Relaxed structures: Ba2RuZnN

In Ba2RuZnN, every Zn atom was replaced by Mg, Cd or Hg. Each began in the structure of Ba2RuZnN, and the atoms and the lattice relaxed within its symmetry.

Ba2RuZnN (P4/mmm), relaxed in r2SCAN (our DFT code):
{"group": "P4/mmm", "cell": {"a": 5.752, "c": 3.808}, "sites": [["Ba", "2e", 0, 0.5, 0.5], ["N", "1b", 0, 0, 0.5], ["Ru", "1a", 0, 0, 0], ["Zn", "1c", 0.5, 0.5, 0]]}

Ba2RuZnN (P4/mmm), relaxed in GAM (VASP):
{"group": "P4/mmm", "cell": {"a": 5.908, "c": 3.847}, "sites": [["Ba", "2e", 0, 0.5, 0.5], ["N", "1b", 0, 0, 0.5], ["Ru", "1a", 0, 0, 0], ["Zn", "1c", 0.5, 0.5, 0]]}

Ba2RuZnN (P4/mmm), relaxed in r2SCAN+SOC (our DFT code):
{"group": "P4/mmm", "cell": {"a": 5.751, "c": 3.808}, "sites": [["Ba", "2e", 0, 0.5, 0.5], ["N", "1b", 0, 0, 0.5], ["Ru", "1a", 0, 0, 0], ["Zn", "1c", 0.5, 0.5, 0]]}

Ba2RuZnN (P4/mmm), relaxed in HSE06 (our DFT code):
{"group": "P4/mmm", "cell": {"a": 5.763, "c": 3.784}, "sites": [["Ba", "2e", 0, 0.5, 0.5], ["N", "1b", 0, 0, 0.5], ["Ru", "1a", 0, 0, 0], ["Zn", "1c", 0.5, 0.5, 0]]}

Ba2RuZnN (P4/mmm), relaxed in LDA (SIESTA):
{"group": "P4/mmm", "cell": {"a": 5.578, "c": 3.785}, "sites": [["Ba", "2e", 0, 0.5, 0.5], ["N", "1b", 0, 0, 0.5], ["Ru", "1a", 0, 0, 0], ["Zn", "1c", 0.5, 0.5, 0]]}

Ba2RuMgN (P4/mmm), unstable to distortion according to a learned potential, relaxed in PBEsol (our DFT code):
{"group": "P4/mmm", "cell": {"a": 5.755, "c": 3.807}, "sites": [["Ba", "2e", 0, 0.5, 0.5], ["Mg", "1c", 0.5, 0.5, 0], ["N", "1b", 0, 0, 0.5], ["Ru", "1a", 0, 0, 0]]}

Ba2RuMgN (P4/mmm), unstable to distortion according to a learned potential, relaxed in GAM (VASP):
{"group": "P4/mmm", "cell": {"a": 5.982, "c": 3.844}, "sites": [["Ba", "2e", 0, 0.5, 0.5], ["Mg", "1c", 0.5, 0.5, 0], ["N", "1b", 0, 0, 0.5], ["Ru", "1a", 0, 0, 0]]}

Ba2RuMgN (P4/mmm), unstable to distortion according to a learned potential, relaxed in r2SCAN+SOC (our DFT code):
{"group": "P4/mmm", "cell": {"a": 5.881, "c": 3.826}, "sites": [["Ba", "2e", 0, 0.5, 0.5], ["Mg", "1c", 0.5, 0.5, 0], ["N", "1b", 0, 0, 0.5], ["Ru", "1a", 0, 0, 0]]}

Ba2RuMgN (P4/mmm), unstable to distortion according to a learned potential, relaxed in HSE06 (our DFT code):
{"group": "P4/mmm", "cell": {"a": 5.868, "c": 3.799}, "sites": [["Ba", "2e", 0, 0.5, 0.5], ["Mg", "1c", 0.5, 0.5, 0], ["N", "1b", 0, 0, 0.5], ["Ru", "1a", 0, 0, 0]]}

Ba2RuCdN (P4/mmm), relaxed in PBEsol (our DFT code):
{"group": "P4/mmm", "cell": {"a": 5.731, "c": 3.798}, "sites": [["Ba", "2e", 0, 0.5, 0.5], ["Cd", "1c", 0.5, 0.5, 0], ["N", "1b", 0, 0, 0.5], ["Ru", "1a", 0, 0, 0]]}

Ba2RuCdN (P4/mmm), relaxed in GAM (VASP):
{"group": "P4/mmm", "cell": {"a": 6.019, "c": 3.861}, "sites": [["Ba", "2e", 0, 0.5, 0.5], ["Cd", "1c", 0.5, 0.5, 0], ["N", "1b", 0, 0, 0.5], ["Ru", "1a", 0, 0, 0]]}

Ba2RuCdN (P4/mmm), relaxed in r2SCAN+SOC (our DFT code):
{"group": "P4/mmm", "cell": {"a": 5.839, "c": 3.82}, "sites": [["Ba", "2e", 0, 0.5, 0.5], ["Cd", "1c", 0.5, 0.5, 0], ["N", "1b", 0, 0, 0.5], ["Ru", "1a", 0, 0, 0]]}

Ba2RuCdN (P4/mmm), relaxed in HSE06 (our DFT code):
{"group": "P4/mmm", "cell": {"a": 5.854, "c": 3.794}, "sites": [["Ba", "2e", 0, 0.5, 0.5], ["Cd", "1c", 0.5, 0.5, 0], ["N", "1b", 0, 0, 0.5], ["Ru", "1a", 0, 0, 0]]}

Ba2RuHgN (P4/mmm), relaxed in PBEsol (our DFT code):
{"group": "P4/mmm", "cell": {"a": 5.711, "c": 3.795}, "sites": [["Ba", "2e", 0, 0.5, 0.5], ["Hg", "1c", 0.5, 0.5, 0], ["N", "1b", 0, 0, 0.5], ["Ru", "1a", 0, 0, 0]]}

Ba2RuHgN (P4/mmm), relaxed in GAM (VASP):
{"group": "P4/mmm", "cell": {"a": 6.001, "c": 3.867}, "sites": [["Ba", "2e", 0, 0.5, 0.5], ["Hg", "1c", 0.5, 0.5, 0], ["N", "1b", 0, 0, 0.5], ["Ru", "1a", 0, 0, 0]]}

Ba2RuHgN (P4/mmm), relaxed in r2SCAN+SOC (our DFT code):
{"group": "P4/mmm", "cell": {"a": 5.81, "c": 3.817}, "sites": [["Ba", "2e", 0, 0.5, 0.5], ["Hg", "1c", 0.5, 0.5, 0], ["N", "1b", 0, 0, 0.5], ["Ru", "1a", 0, 0, 0]]}

Ba2RuHgN (P4/mmm), relaxed in HSE06 (our DFT code):
{"group": "P4/mmm", "cell": {"a": 5.829, "c": 3.793}, "sites": [["Ba", "2e", 0, 0.5, 0.5], ["Hg", "1c", 0.5, 0.5, 0], ["N", "1b", 0, 0, 0.5], ["Ru", "1a", 0, 0, 0]]}

Ba2RuHgN (P4/mmm), relaxed in LDA (SIESTA):
{"group": "P4/mmm", "cell": {"a": 5.628, "c": 3.791}, "sites": [["Ba", "2e", 0, 0.5, 0.5], ["Hg", "1c", 0.5, 0.5, 0], ["N", "1b", 0, 0, 0.5], ["Ru", "1a", 0, 0, 0]]}

Ba2RuCdN (P4/mmm), held on the lattice of Ba2RuZnN, relaxed in r2SCAN (our DFT code):
{"group": "P4/mmm", "cell": {"a": 5.753, "c": 3.808}, "sites": [["Ba", "2e", 0, 0.5, 0.5], ["Cd", "1c", 0.5, 0.5, 0], ["N", "1b", 0, 0, 0.5], ["Ru", "1a", 0, 0, 0]]}

Ba2RuCdN (P4/mmm), held on the lattice of Ba2RuZnN, relaxed in PBEsol (our DFT code):
{"group": "P4/mmm", "cell": {"a": 5.642, "c": 3.785}, "sites": [["Ba", "2e", 0, 0.5, 0.5], ["Cd", "1c", 0.5, 0.5, 0], ["N", "1b", 0, 0, 0.5], ["Ru", "1a", 0, 0, 0]]}

Ba2RuCdN (P4/mmm), held on the lattice of Ba2RuZnN, relaxed in GAM (VASP):
{"group": "P4/mmm", "cell": {"a": 5.908, "c": 3.847}, "sites": [["Ba", "2e", 0, 0.5, 0.5], ["Cd", "1c", 0.5, 0.5, 0], ["N", "1b", 0, 0, 0.5], ["Ru", "1a", 0, 0, 0]]}

Ba2RuCdN (P4/mmm), held on the lattice of Ba2RuZnN, relaxed in r2SCAN+SOC (our DFT code):
{"group": "P4/mmm", "cell": {"a": 5.751, "c": 3.808}, "sites": [["Ba", "2e", 0, 0.5, 0.5], ["Cd", "1c", 0.5, 0.5, 0], ["N", "1b", 0, 0, 0.5], ["Ru", "1a", 0, 0, 0]]}

Ba2RuCdN (P4/mmm), held on the lattice of Ba2RuZnN, relaxed in HSE06 (our DFT code):
{"group": "P4/mmm", "cell": {"a": 5.763, "c": 3.784}, "sites": [["Ba", "2e", 0, 0.5, 0.5], ["Cd", "1c", 0.5, 0.5, 0], ["N", "1b", 0, 0, 0.5], ["Ru", "1a", 0, 0, 0]]}
